Relaxed structures from a DFT study of Ge on Zr's site in ZrO2 (P42/nmc)

They can include metastable forms and reference structures, such as a clean host or a free molecule. Learned potentials proposed many of the starting structures, and made any amorphous part.

A periodic cell (GeO96Zr47, charge -2), relaxed in r2SCAN:
144
Lattice="0 -7.2017 10.4544 7.2017 -10.8025 0 7.2017 10.8025 0" pbc="T T T"
O 0.915 0.9 0.207
O 4.488 0.895 0.207
O 4.5 -6.294 0.273
O 8.085 -6.31 0.28
O 4.514 -2.694 0.273
O 8.112 -2.708 0.289
O 11.694 -2.709 0.289
O 8.115 0.9 0.283
O 11.691 0.9 0.283
O 4.518 4.491 0.281
O 8.104 4.51 0.273
O 8.092 8.112 0.274
Zr 8.103 -8.135 1.314
Zr 4.5 -4.487 1.309
Zr 8.11 -4.519 1.324
Zr 11.696 -4.519 1.325
Zr 0.902 -0.869 1.311
Zr 4.503 -0.874 1.311
Zr 8.11 -0.905 1.318
Zr 11.695 -0.904 1.317
Zr 4.501 2.664 1.313
Zr 8.106 2.711 1.306
Zr 11.701 2.711 1.306
Zr 8.105 6.318 1.309
O 6.29 -8.014 2.325
O 9.902 -7.982 2.306
O 2.701 -4.509 2.319
O 6.301 -4.501 2.329
O 9.902 -4.494 2.349
O 2.702 -1.021 2.302
O 6.313 -0.99 2.328
O 13.493 -0.987 2.325
O 9.903 2.69 2.33
O 6.314 2.787 2.324
O 6.304 6.301 2.328
O 9.903 -0.892 2.354
O 8 -9.903 2.757
O 4.604 0.898 2.757
O 4.483 -6.278 2.884
O 8.096 -6.262 2.912
O 0.897 -2.736 2.906
O 4.508 -2.742 2.907
O 8.122 -2.727 2.902
O 11.683 -2.727 2.901
O 8.089 0.897 2.886
O 11.716 0.898 2.885
O 4.505 4.536 2.911
O 8.121 4.523 2.883
Zr 6.324 -9.907 3.91
Zr 9.9 -6.358 3.928
Zr 2.701 -6.266 3.924
Zr 6.29 -6.302 3.914
Zr 6.308 -2.703 3.919
Zr 9.902 -2.741 3.944
Zr 13.498 -2.704 3.917
Zr 2.703 -2.642 3.922
Ge 2.701 0.901 3.918
Zr 6.279 0.899 3.912
Zr 9.903 0.895 3.928
Zr 6.313 4.502 3.913
O 6.218 -11.707 4.931
O 6.221 -8.102 4.929
O 6.301 -4.503 4.95
O 13.505 -4.503 4.948
O 6.381 -0.903 4.934
O 9.904 -0.923 4.942
O 6.388 2.702 4.929
O 9.902 2.722 4.926
O 9.904 -4.552 4.975
O 2.7 -4.454 4.954
O 9.903 -8.03 5.09
O 2.702 -0.974 5.087
O 4.434 -9.905 5.518
O 7.953 -9.903 5.532
O 4.476 -6.279 5.492
O 8.014 -6.316 5.515
O 11.795 -6.317 5.514
O 0.811 -2.685 5.51
O 4.589 -2.687 5.511
O 8.128 -2.725 5.518
O 11.679 -2.726 5.517
O 4.652 0.899 5.533
O 8.172 0.897 5.518
O 8.128 4.524 5.492
Zr 8.126 -11.689 6.537
Zr 4.506 -8.094 6.51
Zr 8.133 -8.118 6.536
Zr 11.676 -8.117 6.536
Zr 0.895 -4.484 6.521
Zr 4.507 -4.486 6.523
Zr 8.101 -4.521 6.536
Zr 11.703 -4.522 6.535
Zr 4.473 -0.887 6.537
Zr 8.101 -0.906 6.526
Zr 11.705 -0.907 6.524
Zr 8.099 2.709 6.51
O 2.702 -8.098 7.55
O 6.299 -11.713 7.56
O 9.9 -11.675 7.634
O 6.3 -8.096 7.556
O 9.904 -8.128 7.635
O 2.701 -4.503 7.554
O 6.3 -4.5 7.566
O 9.903 -4.502 7.571
O 13.505 -4.5 7.565
O 6.303 -0.909 7.561
O 9.903 -0.908 7.564
O 6.307 2.708 7.558
O 8.112 -13.508 8.123
O 4.503 -9.903 8.117
O 8.105 -9.904 8.136
O 0.896 -6.298 8.083
O 4.506 -6.3 8.083
O 8.113 -6.299 8.123
O 11.692 -6.3 8.123
O 4.49 -2.706 8.123
O 8.1 -2.707 8.125
O 11.705 -2.708 8.124
O 4.499 0.901 8.137
O 8.101 0.9 8.118
Zr 2.701 -9.895 9.144
Zr 6.297 -9.903 9.148
Zr 2.7 -6.303 9.114
Zr 6.295 -6.307 9.128
Zr 13.51 -6.306 9.127
Zr 9.903 -2.692 9.142
Zr 6.307 0.9 9.148
Zr 6.305 -13.501 9.15
Zr 9.902 -9.912 9.179
Zr 9.903 -6.306 9.173
Zr 2.7 -2.706 9.168
Zr 6.298 -2.698 9.15
O 6.287 -15.316 10.169
O 6.303 -11.701 10.171
O 9.902 -11.721 10.216
O 2.703 -8.095 10.158
O 6.319 -8.095 10.172
O 9.903 -8.104 10.211
O 13.487 -8.094 10.172
O 2.7 -4.513 10.167
O 6.316 -4.513 10.17
O 9.903 -4.492 10.176
O 6.301 -0.897 10.172
O 9.903 -0.89 10.171

A periodic cell (GeO96Zr47, charge -1, atomic moments summing to 0.8 μB), relaxed in r2SCAN:
144
Lattice="0 -7.2017 10.4544 7.2017 -10.8025 0 7.2017 10.8025 0" pbc="T T T"
O 4.502 -6.306 0.275
O 8.097 -6.301 0.266
O 4.504 -2.702 0.265
O 8.099 -2.696 0.288
O 11.706 -2.697 0.288
O 0.903 0.896 0.27
O 4.498 0.904 0.271
O 8.1 0.9 0.276
O 11.704 0.899 0.276
O 4.506 4.506 0.265
O 8.101 4.496 0.275
O 8.1 8.096 0.263
Zr 8.114 -8.105 1.304
Zr 4.499 -4.499 1.306
Zr 8.105 -4.507 1.311
Zr 11.701 -4.505 1.312
Zr 0.911 -0.907 1.305
Zr 4.489 -0.897 1.304
Zr 8.097 -0.891 1.32
Zr 11.708 -0.892 1.321
Zr 4.49 2.707 1.304
Zr 8.096 2.693 1.315
Zr 11.707 2.693 1.314
Zr 8.104 6.301 1.306
O 6.316 -8.123 2.342
O 9.902 -7.912 2.275
O 2.7 -4.504 2.332
O 6.302 -4.501 2.333
O 9.903 -4.499 2.34
O 2.7 -1.089 2.274
O 6.286 -0.878 2.346
O 9.903 -0.894 2.34
O 13.519 -0.878 2.347
O 6.286 2.678 2.343
O 9.902 2.693 2.332
O 6.303 6.301 2.335
O 8.187 -9.903 2.895
O 4.5 -6.309 2.881
O 8.081 -6.273 2.896
O 0.877 -2.73 2.893
O 4.523 -2.73 2.891
O 8.104 -2.693 2.89
O 11.704 -2.695 2.891
O 4.415 0.9 2.897
O 8.094 0.9 2.893
O 11.711 0.9 2.893
O 4.524 4.529 2.897
O 8.1 4.494 2.882
Zr 6.349 -9.902 3.932
Zr 9.904 -6.361 3.909
Zr 2.7 -6.282 3.925
Zr 6.294 -6.295 3.915
Zr 6.308 -2.707 3.917
Zr 9.904 -2.721 3.934
Zr 13.497 -2.706 3.922
Zr 2.7 -2.64 3.904
Ge 2.701 0.901 3.916
Zr 6.254 0.899 3.932
Zr 9.902 0.898 3.913
Zr 6.31 4.506 3.92
O 6.258 -11.726 4.947
O 9.903 -8.197 4.946
O 6.258 -8.076 4.944
O 2.699 -4.477 4.938
O 9.904 -4.525 4.948
O 6.346 -0.926 4.946
O 2.702 -0.805 4.945
O 6.345 2.724 4.945
O 9.902 2.705 4.942
O 6.303 -4.502 4.961
O 13.503 -4.502 4.963
O 9.903 -0.906 4.952
O 4.495 -9.902 5.504
O 4.477 -6.286 5.499
O 8.118 -6.324 5.497
O 11.687 -6.324 5.499
O 0.917 -2.677 5.494
O 4.485 -2.677 5.492
O 8.126 -2.717 5.508
O 11.681 -2.717 5.51
O 8.107 0.898 5.504
O 8.124 4.516 5.501
O 7.901 -9.903 5.563
O 4.702 0.901 5.563
Zr 8.101 -11.687 6.538
Zr 4.501 -8.101 6.521
Zr 8.093 -8.118 6.537
Zr 11.703 -8.118 6.538
Zr 0.903 -4.485 6.525
Zr 4.498 -4.484 6.524
Zr 8.108 -4.518 6.53
Zr 11.696 -4.517 6.532
Zr 4.512 -0.885 6.536
Zr 8.104 -0.902 6.526
Zr 11.703 -0.901 6.526
Zr 8.099 2.7 6.52
O 6.297 -11.71 7.572
O 9.907 -11.7 7.566
O 2.7 -8.101 7.554
O 6.294 -8.096 7.573
O 9.898 -8.105 7.569
O 2.701 -4.492 7.554
O 6.302 -4.5 7.561
O 9.902 -4.511 7.569
O 13.502 -4.501 7.562
O 6.31 -0.908 7.574
O 9.903 -0.903 7.566
O 6.306 2.706 7.571
O 8.102 -13.506 8.112
O 4.499 -9.902 8.111
O 8.106 -9.902 8.139
O 0.9 -6.296 8.109
O 4.501 -6.295 8.108
O 8.101 -6.299 8.118
O 11.702 -6.301 8.118
O 4.503 -2.704 8.111
O 8.106 -2.709 8.116
O 11.699 -2.708 8.118
O 4.498 0.901 8.138
O 8.104 0.9 8.11
Zr 6.299 -13.504 9.147
Zr 2.701 -9.906 9.14
Zr 2.7 -6.303 9.132
Zr 6.298 -6.302 9.146
Zr 9.901 -6.302 9.15
Zr 13.506 -6.304 9.145
Zr 2.702 -2.696 9.144
Zr 6.306 -2.701 9.146
Zr 6.309 0.901 9.15
Zr 6.294 -9.901 9.151
Zr 9.903 -9.897 9.165
Zr 9.902 -2.705 9.15
O 6.298 -15.307 10.178
O 6.301 -11.703 10.18
O 9.902 -11.702 10.184
O 2.701 -8.099 10.156
O 6.304 -8.1 10.184
O 9.903 -8.098 10.187
O 13.5 -8.102 10.183
O 2.701 -4.505 10.155
O 6.306 -4.502 10.178
O 9.902 -4.505 10.18
O 6.304 -0.9 10.181
O 9.903 -0.903 10.176

A periodic cell (GeO96Zr47, charge +3, atomic moments summing to 0.9 μB), relaxed in r2SCAN:
144
Lattice="0 -7.2017 10.4544 7.2017 -10.8025 0 7.2017 10.8025 0" pbc="T T T"
O 4.498 -2.739 0.234
O 8.06 -2.687 0.219
O 11.695 0.888 0.24
O 4.491 -6.307 0.269
O 8.106 -6.31 0.259
O 11.699 -2.696 0.276
O 0.879 0.911 0.32
O 4.506 0.909 0.319
O 8.055 0.903 0.279
O 4.437 4.516 0.259
O 8.095 4.486 0.266
O 8.082 8.074 0.252
Zr 4.555 -0.948 1.25
Zr 8.138 -8.061 1.343
Zr 4.493 -4.518 1.305
Zr 8.047 -4.497 1.272
Zr 11.736 -4.487 1.304
Zr 0.811 -0.936 1.273
Zr 8.049 -0.892 1.293
Zr 11.66 -0.915 1.286
Zr 4.436 2.744 1.337
Zr 8.045 2.677 1.323
Zr 11.687 2.691 1.299
Zr 8.099 6.28 1.301
O 2.697 -0.985 2.239
O 6.268 -4.474 2.344
O 9.881 -4.527 2.343
O 9.864 -0.888 2.334
O 9.873 2.712 2.342
O 6.329 -8.203 2.389
O 9.892 -7.891 2.419
O 2.694 -4.535 2.378
O 13.458 -0.86 2.373
O 6.268 -0.835 2.369
O 6.22 2.615 2.396
O 6.324 6.392 2.365
O 8.078 -2.691 2.846
O 11.646 0.911 2.847
O 4.553 4.593 2.842
O 4.527 -6.37 2.895
O 8.034 -6.244 2.875
O 0.909 -2.673 2.891
O 4.496 -2.703 2.865
O 11.69 -2.674 2.895
O 8.065 0.919 2.896
O 8.065 4.473 2.871
O 8.233 -10.002 2.953
O 4.316 0.853 2.954
Ge 2.689 0.353 3.537
Zr 6.221 -9.909 3.845
Zr 9.903 -6.11 3.809
Zr 2.689 -6.375 3.907
Zr 2.713 -2.845 3.914
Zr 6.287 -2.748 3.92
Zr 13.51 -2.71 3.938
Zr 9.869 -2.621 3.88
Zr 9.837 0.887 3.886
Zr 6.302 4.472 3.911
Zr 6.295 -6.359 3.956
Zr 6.233 0.9 3.977
O 2.69 -0.893 4.844
O 9.685 -9.026 4.876
O 6.673 -11.581 4.959
O 6.512 -8.189 5.048
O 2.782 -4.6 4.978
O 6.347 -4.554 4.969
O 13.411 -4.581 4.981
O 10.007 -4.365 4.95
O 6.282 -0.944 4.96
O 9.904 -0.882 4.984
O 9.925 2.647 4.974
O 6.301 2.749 5.019
O 4.606 -9.942 5.447
O 11.418 -6.443 5.443
O 4.589 -6.386 5.523
O 8.326 -6.314 5.481
O 0.943 -2.812 5.494
O 4.47 -2.735 5.492
O 8.086 -2.695 5.473
O 11.897 -2.618 5.513
O 8.04 0.892 5.481
O 8.143 4.473 5.489
O 8.688 -9.548 5.613
O 4.684 0.915 5.589
Zr 4.445 -8.174 6.534
Zr 8.094 -4.456 6.536
Zr 11.684 -4.52 6.499
Zr 4.529 -0.924 6.515
Zr 8.068 -0.901 6.535
Zr 8.095 2.673 6.542
Zr 8.084 -11.866 6.586
Zr 11.792 -8.121 6.63
Zr 0.894 -4.583 6.57
Zr 4.476 -4.545 6.567
Zr 11.653 -0.898 6.59
Zr 7.959 -7.878 6.776
O 9.913 -11.659 7.513
O 9.899 -8.031 7.511
O 6.277 -11.716 7.587
O 2.692 -8.109 7.571
O 6.299 -4.513 7.581
O 9.888 -4.55 7.561
O 13.507 -4.467 7.586
O 2.664 -4.447 7.601
O 6.288 -0.896 7.599
O 9.869 -0.915 7.587
O 6.341 2.706 7.646
O 6.169 -8.025 7.688
O 8.033 -9.849 8.014
O 8.092 -13.417 8.098
O 4.471 -9.931 8.085
O 0.895 -6.285 8.127
O 11.751 -6.274 8.081
O 4.496 -2.703 8.105
O 8.09 -2.726 8.089
O 11.66 -2.729 8.103
O 8.088 0.887 8.097
O 8.051 -6.294 8.161
O 4.436 -6.203 8.152
O 4.485 0.954 8.152
Zr 6.26 -13.525 9.137
Zr 9.854 -9.896 9.107
Zr 9.944 -6.292 9.129
Zr 6.29 -2.706 9.142
Zr 2.667 -9.923 9.152
Zr 6.272 -9.929 9.151
Zr 2.671 -6.302 9.189
Zr 6.209 -6.266 9.221
Zr 13.51 -6.283 9.197
Zr 2.712 -2.7 9.168
Zr 9.874 -2.716 9.167
Zr 6.289 0.884 9.168
O 6.278 -15.292 10.218
O 6.305 -11.721 10.19
O 9.863 -11.673 10.153
O 2.691 -8.116 10.156
O 6.257 -8.114 10.222
O 9.886 -8.1 10.156
O 13.517 -8.108 10.222
O 2.684 -4.507 10.24
O 6.269 -4.465 10.23
O 9.907 -4.516 10.194
O 6.272 -0.922 10.214
O 9.882 -0.915 10.204

A periodic cell (GeO40Zr19, charge +3, atomic moments summing to 0.9 μB), relaxed in r2SCAN:
60
Lattice="3.6008 7.2017 -5.2272 3.6008 7.2017 5.2272 7.2017 -3.6008 -5.2272" pbc="T T T"
O 9.975 2.794 -8.051
O 10.061 6.105 -7.954
O 8.118 4.431 -7.512
Zr 10.051 4.421 -6.452
Zr 6.251 4.473 -6.506
O 5.942 2.57 -5.508
O 6.267 6.315 -5.484
O 9.897 2.625 -5.387
O 9.847 6.246 -5.406
O 13.407 9.994 -5.437
O 8.018 0.953 -5.087
O 7.961 4.419 -4.961
O 4.398 4.58 -5.005
O 11.775 8.034 -5.007
O 8.065 8.092 -4.967
Zr 8.079 -0.78 -4.004
Zr 8.217 9.984 -4.035
Zr 8.141 2.693 -3.872
Zr 4.467 2.821 -3.933
Zr 11.654 6.248 -3.906
Zr 8.062 6.251 -3.925
Zr 4.567 6.361 -3.906
Zr 11.749 9.871 -3.949
Zr 4.641 -1.148 -3.617
O 2.68 2.532 -2.966
O 6.307 9.956 -3.007
O 6.295 2.778 -2.887
O 6.308 6.036 -2.868
O 9.932 9.842 -2.891
O 9.898 2.613 -2.786
O 9.88 6.377 -2.798
O 4.606 0.801 -2.413
O 8.066 0.895 -2.415
O 4.43 4.376 -2.432
O 8.201 4.44 -2.364
O 11.772 8.121 -2.447
O 8.09 11.643 -2.395
O 4.742 8.014 -2.253
O 7.989 8.138 -2.329
Ge 6.352 8.599 -1.72
Zr 6.333 4.352 -1.451
Zr 9.976 8.118 -1.427
Zr 6.333 0.803 -1.257
Zr 2.764 0.922 -1.339
Zr 2.696 4.561 -1.346
Zr 6.277 11.805 -1.292
Zr 9.897 4.601 -1.229
O 6.576 7.185 -0.357
O 6.366 9.834 -0.408
O 6.323 2.602 -0.272
O 2.795 2.792 -0.327
O 9.764 6.408 -0.122
O 4.823 4.663 0.17
O 0.883 0.984 0.308
O 7.902 4.557 0.254
O 7.561 7.702 0.383
O 4.343 8.046 0.363
Zr 4.45 6.295 1.437
O 6.306 6.248 2.365
O 4.467 8.078 2.954

A periodic cell (GeO40Zr19, charge +4), relaxed in HSE06:
60
Lattice="3.6008 7.2017 -5.2272 3.6008 7.2017 5.2272 7.2017 -3.6008 -5.2272" pbc="T T T"
O 10.021 2.878 -8.028
O 9.839 6.117 -7.965
O 8.022 4.457 -7.608
Zr 6.217 4.457 -6.525
Zr 9.965 4.521 -6.456
O 6.266 6.315 -5.484
O 6.028 2.679 -5.442
O 9.892 2.659 -5.411
O 9.935 6.318 -5.403
O 13.441 10.005 -5.434
O 7.956 0.97 -5.067
O 8.087 4.477 -5.021
O 4.392 4.654 -5.019
O 8.145 8.104 -4.987
O 11.833 8.051 -4.996
Zr 7.788 -0.786 -3.967
Zr 8.388 9.941 -4.021
Zr 8.104 2.74 -3.905
Zr 4.518 2.994 -3.85
Zr 11.705 6.239 -3.896
Zr 8.124 6.303 -3.947
Zr 4.611 6.436 -3.902
Zr 11.81 9.885 -3.914
O 4.63 0.906 -3.685
O 6.348 6.098 -2.942
O 9.874 2.598 -2.793
O 2.699 2.676 -2.833
O 6.356 2.805 -2.792
O 9.913 6.494 -2.813
O 9.984 9.823 -2.81
O 8.151 0.691 -2.389
O 4.487 4.538 -2.404
O 8.216 4.542 -2.416
O 11.808 8.214 -2.421
O 8.021 11.471 -2.391
O 4.542 0.871 -2.255
O 4.848 8.232 -2.278
O 7.911 8.253 -2.234
Zr 6.374 4.597 -1.37
Zr 2.728 4.655 -1.384
Zr 9.996 8.171 -1.394
Zr 2.556 0.83 -1.319
Zr 9.85 4.589 -1.259
Ge 6.372 8.154 -1.297
Zr 6.447 0.877 -1.18
Zr 6.319 11.819 -1.237
O 6.432 9.707 -0.365
O 2.779 2.787 -0.324
O 6.548 6.642 -0.335
O 6.401 2.656 -0.198
O 9.722 6.4 -0.152
O 0.907 1.011 0.228
O 8 4.484 0.183
O 4.782 4.615 0.193
O 4.309 8.076 0.328
O 2.7 2.872 1.103
Zr 4.402 6.311 1.318
Zr 8.002 6.045 1.421
O 6.186 6.291 2.411
O 4.413 8.136 2.876

A periodic cell (GeO40Zr19, charge +3, net moment 1 μB), relaxed in HSE06:
60
Lattice="3.6008 7.2017 -5.2272 3.6008 7.2017 5.2272 7.2017 -3.6008 -5.2272" pbc="T T T"
O 9.866 2.763 -8.131
O 8.033 4.477 -7.663
Zr 9.831 4.477 -6.659
Zr 6.304 4.444 -6.574
O 6.209 6.211 -5.581
O 10.274 2.822 -5.523
O 13.491 10.009 -5.511
O 6.307 2.783 -5.397
O 10.028 6.196 -5.358
O 8.19 4.441 -5.08
O 11.893 8.055 -4.952
O 8.248 0.984 -4.94
O 8.125 8.018 -4.9
Zr 4.381 6.226 -4.045
Zr 8.135 6.179 -4.006
Zr 11.645 9.939 -3.951
Zr 8.15 -0.846 -3.934
Zr 8.058 2.706 -3.867
Zr 8.025 9.835 -3.903
Zr 4.556 2.717 -3.783
Zr 11.566 6.559 -3.6
O 6.297 6.243 -3.035
O 9.908 2.61 -2.901
O 2.699 2.757 -2.864
O 6.291 10.188 -2.888
O 6.334 -0.983 -2.799
O 6.307 2.804 -2.796
O 9.819 9.807 -2.824
O 9.738 6.508 -2.728
O 8.148 4.504 -2.407
O 4.511 4.555 -2.383
O 8.175 11.839 -2.425
O 4.537 0.923 -2.258
O 7.999 0.97 -2.344
O 4.621 8.041 -2.33
O 11.686 8.158 -2.264
O 7.835 8.181 -2.237
Ge 6.241 7.57 -1.747
Zr 6.276 11.865 -1.455
Zr 2.629 0.878 -1.343
Zr 6.329 4.39 -1.295
Zr 2.759 4.519 -1.274
Zr 6.302 0.795 -1.213
Zr 9.881 4.612 -1.25
Zr 9.734 8.184 -1.218
O 6.229 6.363 -0.443
O 5.998 9.001 -0.372
O 2.737 2.682 -0.263
O 6.407 2.609 -0.218
O 9.953 6.359 -0.181
O 4.606 4.412 0.233
O 8.025 4.573 0.231
O 7.773 11.546 0.186
O 0.937 0.914 0.264
O 8.292 8.162 0.388
O 5.058 8.516 0.379
Zr 4.538 6.159 1.29
Zr 8.164 6.369 1.328
O 6.323 6.478 2.234
O 4.394 8.222 2.83

A periodic cell (GeO40Zr19, charge +2), relaxed in HSE06:
60
Lattice="3.6008 7.2017 -5.2272 3.6008 7.2017 5.2272 7.2017 -3.6008 -5.2272" pbc="T T T"
O 9.903 2.83 -8.152
O 8.023 4.404 -7.653
Zr 9.836 4.438 -6.645
Zr 6.307 4.468 -6.549
O 6.333 2.736 -5.506
O 10.177 2.713 -5.514
O 6.288 6.22 -5.513
O 10.157 6.179 -5.465
O 13.432 9.944 -5.502
O 8.145 0.917 -5.016
O 4.308 4.428 -5.038
O 8.219 4.451 -5.048
O 11.832 8.126 -5.037
O 8.108 7.987 -4.94
Zr 4.481 6.23 -3.955
Zr 11.655 9.956 -3.978
Zr 8.105 -0.893 -3.947
Zr 4.486 2.695 -3.917
Zr 8.08 2.667 -3.904
Zr 8.067 6.166 -3.905
Zr 8.048 9.804 -3.918
Zr 11.674 6.55 -3.828
O 6.29 5.986 -2.988
O 6.281 10.173 -2.986
O 6.304 -1.078 -2.869
O 9.89 2.471 -2.877
O 2.701 2.635 -2.871
O 6.28 2.835 -2.907
O 9.84 9.692 -2.912
O 9.81 6.513 -2.833
O 7.985 0.886 -2.401
O 8.171 4.449 -2.406
O 4.419 4.496 -2.397
O 11.748 8.121 -2.388
O 8.173 11.667 -2.413
O 4.58 0.846 -2.305
O 4.696 8.079 -2.194
O 7.774 8.123 -2.222
Zr 6.259 4.485 -1.403
Zr 6.254 11.656 -1.391
Zr 2.82 0.843 -1.272
Zr 2.705 4.468 -1.301
Ge 6.24 8.088 -1.281
Zr 9.806 8.112 -1.292
Zr 6.352 0.806 -1.229
Zr 9.773 4.511 -1.181
O 6.41 2.625 -0.311
O 2.756 2.655 -0.287
O 6.146 6.558 -0.333
O 6.14 9.608 -0.327
O 9.943 6.292 -0.232
O 4.653 4.361 0.171
O 7.978 4.597 0.196
O 0.943 0.87 0.291
O 8.333 8.112 0.349
Zr 4.506 5.993 1.332
Zr 8.121 6.364 1.324
O 4.316 8.078 1.527
O 6.313 6.346 2.339
O 4.433 8.102 2.962

A periodic cell (GeO40Zr19), relaxed in HSE06:
60
Lattice="3.6008 7.2017 -5.2272 3.6008 7.2017 5.2272 7.2017 -3.6008 -5.2272" pbc="T T T"
O 9.948 2.821 -8.115
O 8.088 4.451 -7.579
Zr 6.336 4.49 -6.572
Zr 9.953 4.493 -6.487
O 6.296 6.263 -5.558
O 9.881 2.632 -5.502
O 6.328 2.765 -5.502
O 9.874 6.359 -5.5
O 13.455 9.917 -5.492
O 8.006 0.898 -4.968
O 4.337 4.446 -4.976
O 8.202 4.5 -4.968
O 11.825 8.056 -4.957
O 8.033 8.124 -4.887
Zr 8.119 -0.89 -3.936
Zr 4.515 2.684 -3.908
Zr 8.104 2.699 -3.921
Zr 4.506 6.236 -3.941
Zr 8.089 6.287 -3.936
Zr 11.64 6.296 -3.903
Zr 11.704 9.9 -3.923
Zr 8.1 9.965 -3.942
O 2.678 2.627 -2.958
O 6.298 5.994 -3.013
O 6.309 10.206 -3.012
O 6.358 -1.066 -2.867
O 9.906 2.601 -2.876
O 6.302 2.798 -2.877
O 9.851 6.468 -2.868
O 9.86 9.78 -2.887
O 11.722 8.152 -2.353
O 4.541 0.889 -2.287
O 8.038 0.925 -2.342
O 4.443 4.468 -2.344
O 8.172 4.476 -2.343
O 8.165 11.734 -2.344
O 4.759 8.1 -2.224
O 7.848 8.097 -2.222
Zr 6.31 4.547 -1.358
Zr 6.298 11.653 -1.358
Zr 2.703 0.899 -1.31
Zr 6.314 0.931 -1.272
Zr 2.67 4.508 -1.345
Zr 9.895 4.466 -1.271
Ge 6.304 8.099 -1.309
Zr 9.856 8.106 -1.261
O 6.301 6.554 -0.396
O 6.305 9.644 -0.396
O 2.712 2.735 -0.33
O 6.355 2.682 -0.265
O 9.936 6.24 -0.273
O 0.972 0.875 0.34
O 7.983 4.544 0.271
O 4.669 4.552 0.251
O 4.2 8.105 0.393
O 8.407 8.095 0.393
Zr 4.491 6.315 1.318
Zr 8.169 6.303 1.326
O 6.327 6.373 2.269
O 4.465 8.109 2.939

A periodic cell (GeO40Zr19, charge -1, net moment 1 μB), relaxed in HSE06:
60
Lattice="3.6008 7.2017 -5.2272 3.6008 7.2017 5.2272 7.2017 -3.6008 -5.2272" pbc="T T T"
O 9.913 2.727 -8.129
O 8.115 4.492 -7.561
Zr 6.34 4.502 -6.545
Zr 9.958 4.506 -6.515
O 6.344 2.73 -5.528
O 9.866 2.666 -5.528
O 6.311 6.293 -5.536
O 9.876 6.343 -5.524
O 13.497 9.89 -5.51
O 8.067 0.889 -4.939
O 4.459 4.48 -4.949
O 8.141 4.508 -4.941
O 8.068 8.119 -4.926
O 11.731 8.091 -4.942
Zr 8.112 -0.913 -3.923
Zr 4.493 2.69 -3.921
Zr 8.104 2.699 -3.921
Zr 4.51 6.277 -3.917
Zr 8.093 6.305 -3.922
Zr 11.682 6.291 -3.925
Zr 8.098 9.924 -3.916
Zr 11.705 9.9 -3.922
O 6.301 6.088 -2.968
O 6.303 10.113 -2.967
O 6.322 -0.944 -2.896
O 2.683 2.663 -2.918
O 6.293 2.738 -2.905
O 9.915 2.661 -2.906
O 9.884 6.347 -2.896
O 9.897 9.875 -2.901
O 4.511 0.905 -2.308
O 8.073 0.941 -2.317
O 4.46 4.471 -2.32
O 8.137 4.461 -2.317
O 4.585 8.098 -2.317
O 8.021 8.104 -2.315
O 11.696 8.111 -2.333
O 8.149 11.731 -2.32
Zr 2.7 0.897 -1.312
Zr 6.303 0.934 -1.301
Zr 2.667 4.497 -1.318
Zr 9.906 4.463 -1.301
Zr 6.299 4.553 -1.331
Ge 6.304 8.1 -1.308
Zr 9.851 8.093 -1.289
Zr 6.313 11.65 -1.331
O 2.698 2.705 -0.307
O 6.313 2.708 -0.284
O 9.933 6.256 -0.297
O 6.306 6.38 -0.302
O 6.301 9.819 -0.303
O 0.937 0.879 0.3
O 4.547 4.519 0.278
O 8.078 4.507 0.285
O 4.292 8.101 0.348
O 8.314 8.1 0.349
Zr 4.513 6.309 1.307
Zr 8.126 6.305 1.299
O 6.324 6.337 2.308
O 4.495 8.095 2.917

A periodic cell (GeO40Zr19, charge -2), relaxed in HSE06:
60
Lattice="3.6008 7.2017 -5.2272 3.6008 7.2017 5.2272 7.2017 -3.6008 -5.2272" pbc="T T T"
O 9.885 2.587 -8.143
O 8.155 4.537 -7.554
Zr 6.346 4.51 -6.512
Zr 9.944 4.516 -6.518
O 6.37 2.692 -5.549
O 9.84 2.705 -5.548
O 6.346 6.325 -5.504
O 9.855 6.328 -5.547
O 13.542 9.851 -5.517
O 8.096 8.13 -4.99
O 8.128 0.885 -4.916
O 4.619 4.497 -4.917
O 8.078 4.512 -4.918
O 11.594 8.118 -4.927
Zr 8.107 -0.946 -3.926
Zr 4.46 2.692 -3.92
Zr 8.104 2.699 -3.919
Zr 4.5 6.305 -3.91
Zr 8.095 6.34 -3.924
Zr 11.709 6.301 -3.932
Zr 8.107 9.894 -3.907
Zr 11.706 9.9 -3.923
O 6.304 -0.778 -2.929
O 2.673 2.692 -2.857
O 6.287 2.675 -2.927
O 9.92 2.726 -2.929
O 6.3 6.167 -2.924
O 9.9 6.182 -2.928
O 6.305 10.034 -2.923
O 9.926 10.015 -2.916
O 4.384 8.104 -2.462
O 8.223 8.102 -2.465
O 4.478 0.942 -2.341
O 8.113 0.971 -2.294
O 4.474 4.448 -2.296
O 8.098 4.431 -2.295
O 11.655 8.065 -2.326
O 8.135 11.755 -2.297
Zr 2.701 0.897 -1.312
Zr 6.296 0.938 -1.335
Zr 2.661 4.489 -1.285
Zr 6.288 4.539 -1.327
Zr 9.915 4.458 -1.335
Ge 6.303 8.1 -1.302
Zr 9.866 8.081 -1.293
Zr 6.324 11.663 -1.327
O 2.662 2.672 -0.276
O 6.271 2.747 -0.29
O 9.956 6.27 -0.321
O 6.303 6.181 -0.156
O 6.303 10.017 -0.158
O 0.909 0.868 0.239
O 4.386 4.5 0.309
O 8.217 4.479 0.3
O 4.375 8.102 0.304
O 8.231 8.097 0.303
Zr 4.545 6.304 1.31
Zr 8.098 6.297 1.291
O 6.335 6.309 2.37
O 4.528 8.062 2.885
